Relaxed structures: TiMo

A uniaxial stress strained TiMo along [001]. Positive strain is tensile. The atoms and the rest of the lattice relaxed, so that the only stress is the imposed one.

TiMo (C2/m), +0.75% uniaxial strain along [001], relaxed in LDA (GPAW):
{"group": "C2/m", "cell": {"a": 9.914, "b": 3.088, "c": 6.379, "beta": 110.94}, "sites": [["Mo", "2a", 0, 0, 0], ["Mo", "4i", 0.1648, 0.5, 0.8418], ["Ti", "2c", 0, 0, 0.5], ["Ti", "4i", 0.1679, 0.5, 0.3194]]}

TiMo (C2/m), +1.5% uniaxial strain along [001], relaxed in LDA (GPAW):
{"group": "C2/m", "cell": {"a": 9.903, "b": 3.082, "c": 6.426, "beta": 111.13}, "sites": [["Mo", "2a", 0, 0, 0], ["Mo", "4i", 0.1646, 0.5, 0.8425], ["Ti", "2c", 0, 0, 0.5], ["Ti", "4i", 0.1683, 0.5, 0.3191]]}

TiMo (C2/m), +2.25% uniaxial strain along [001], relaxed in LDA (GPAW):
{"group": "C2/m", "cell": {"a": 9.893, "b": 3.076, "c": 6.474, "beta": 111.32}, "sites": [["Mo", "2a", 0, 0, 0], ["Mo", "4i", 0.1644, 0.5, 0.8432], ["Ti", "2c", 0, 0, 0.5], ["Ti", "4i", 0.1687, 0.5, 0.3188]]}

TiMo (C2/m), +2.25% uniaxial strain along [001], other dimensions held, relaxed in LDA (GPAW):
{"group": "C2/m", "cell": {"a": 9.953, "b": 3.094, "c": 6.474, "beta": 111.16}, "sites": [["Mo", "2a", 0, 0, 0], ["Mo", "4i", 0.1646, 0.5, 0.8435], ["Ti", "2c", 0, 0, 0.5], ["Ti", "4i", 0.1683, 0.5, 0.318]]}
